Relaxed structures: TaMoN2

Films of TaMoN2 with (11-20) faces were cut to different thicknesses. Each has the bulk's composition, and bare surfaces. The in-plane lattice was held at the bulk's, and all atoms relaxed.

TaMoN2 (P-3m1), relaxed in r2SCAN (VASP):
{"group": "P-3m1", "cell": {"a": 2.885, "c": 5.775}, "sites": [["Mo", "1a", 0, 0, 0], ["N", "2d", "1/3", "2/3", 0.2493], ["Ta", "1b", 0, 0, 0.5]]}

The (11-20) surface of TaMoN2 (P-3m1), 4.3 Å film, relaxed in r2SCAN (VASP):
12
Lattice="5.7728 0 0 0 4.9987 0 0 0 15.8675" pbc="T T F"
N 1.507 0.974 6.567
Ta 0.053 2.499 6.607
N 4.372 4.025 6.567
Mo 2.939 2.499 6.705
Ta 0.053 0 7.934
Mo 2.939 0 7.934
N 4.398 1.607 7.934
N 1.48 3.392 7.934
Mo 2.939 2.499 9.162
N 1.507 0.974 9.3
Ta 0.053 2.499 9.26
N 4.372 4.025 9.3

The (11-20) surface of TaMoN2 (P-3m1), 4.3 Å film, relaxed in PBEsol (VASP):
12
Lattice="5.7405 0 0 0 4.9649 0 0 0 15.8675" pbc="T T F"
N 1.509 0.964 6.587
Ta 0.052 2.482 6.589
N 4.336 4.001 6.587
Mo 2.923 2.482 6.696
Ta 0.052 0 7.934
Mo 2.923 0 7.934
N 4.373 1.616 7.934
N 1.472 3.349 7.934
Mo 2.923 2.482 9.171
N 1.509 0.964 9.281
Ta 0.052 2.482 9.279
N 4.336 4.001 9.281

The (11-20) surface of TaMoN2 (P-3m1), 5.7 Å film, relaxed in r2SCAN (VASP):
16
Lattice="5.7728 0 0 0 4.9987 0 0 0 17.3013" pbc="T T F"
N 1.514 0.961 6.614
Ta 0.053 2.499 6.613
N 4.365 4.038 6.614
Mo 2.939 2.499 6.853
Ta 0.053 0 7.847
Mo 2.939 0 7.825
N 4.459 1.618 7.864
N 1.419 3.381 7.864
N 1.419 0.882 9.437
N 4.459 4.117 9.437
Ta 0.053 2.499 9.454
Mo 2.939 2.499 9.476
Mo 2.939 0 10.448
Ta 0.053 0 10.688
N 4.365 1.539 10.687
N 1.514 3.46 10.687

The (11-20) surface of TaMoN2 (P-3m1), 5.7 Å film, relaxed in PBEsol (VASP):
16
Lattice="5.7405 0 0 0 4.9649 0 0 0 17.3013" pbc="T T F"
N 1.517 0.957 6.631
Ta 0.052 2.482 6.629
N 4.329 4.008 6.631
Mo 2.923 2.482 6.841
Mo 2.923 0 7.841
Ta 0.052 0 7.852
N 4.409 1.61 7.884
N 1.436 3.355 7.884
N 1.436 0.872 9.417
Ta 0.052 2.482 9.449
N 4.409 4.093 9.417
Mo 2.923 2.482 9.461
Mo 2.923 0 10.46
Ta 0.052 0 10.672
N 4.329 1.526 10.67
N 1.517 3.439 10.67

The (11-20) surface of TaMoN2 (P-3m1), 7.2 Å film, relaxed in r2SCAN (VASP):
20
Lattice="5.7728 0 0 0 4.9987 0 0 0 18.735" pbc="T T F"
N 1.51 0.961 6.588
Ta 0.053 2.499 6.561
N 4.368 4.038 6.588
Mo 2.939 2.499 6.732
Ta 0.053 0 7.792
Mo 2.939 0 7.89
N 4.416 1.647 7.884
N 1.462 3.351 7.884
N 1.446 0.814 9.368
Ta 0.053 2.499 9.368
Mo 2.939 2.499 9.368
N 4.432 4.185 9.368
Mo 2.939 0 10.845
Ta 0.053 0 10.943
N 4.416 1.647 10.851
N 1.462 3.351 10.851
Mo 2.939 2.499 12.003
N 1.51 0.961 12.147
N 4.368 4.038 12.147
Ta 0.053 2.499 12.174

The (11-20) surface of TaMoN2 (P-3m1), 7.2 Å film, relaxed in PBEsol (VASP):
20
Lattice="5.7405 0 0 0 4.9649 0 0 0 18.735" pbc="T T F"
N 1.51 0.955 6.609
Ta 0.052 2.482 6.574
N 4.336 4.01 6.609
Mo 2.923 2.482 6.728
Ta 0.052 0 7.828
Mo 2.923 0 7.881
N 4.377 1.643 7.9
N 1.468 3.322 7.9
N 1.472 0.811 9.368
Ta 0.052 2.482 9.368
Mo 2.923 2.482 9.368
N 4.373 4.154 9.368
N 4.377 1.643 10.835
N 1.468 3.322 10.835
Ta 0.052 0 10.907
Mo 2.923 0 10.855
Mo 2.923 2.482 12.007
N 1.51 0.955 12.127
N 4.336 4.01 12.127
Ta 0.052 2.482 12.161

The (11-20) surface of TaMoN2 (P-3m1), 8.6 Å film, relaxed in r2SCAN (VASP):
24
Lattice="5.7728 0 0 0 4.9987 0 0 0 20.1688" pbc="T T F"
N 1.507 0.962 6.586
Ta 0.053 2.499 6.603
N 4.371 4.037 6.586
Mo 2.939 2.499 6.785
Ta 0.053 0 7.818
Mo 2.939 0 7.805
N 4.418 1.626 7.875
N 1.46 3.373 7.875
N 1.487 0.816 9.38
Ta 0.053 2.499 9.366
Mo 2.939 2.499 9.402
N 4.391 4.183 9.38
Ta 0.053 0 10.803
Mo 2.939 0 10.767
N 4.391 1.684 10.789
N 1.487 3.315 10.789
N 1.46 0.874 12.294
N 4.418 4.125 12.294
Ta 0.053 2.499 12.351
Mo 2.939 2.499 12.364
Mo 2.939 0 13.384
Ta 0.053 0 13.566
N 4.371 1.537 13.583
N 1.507 3.461 13.583
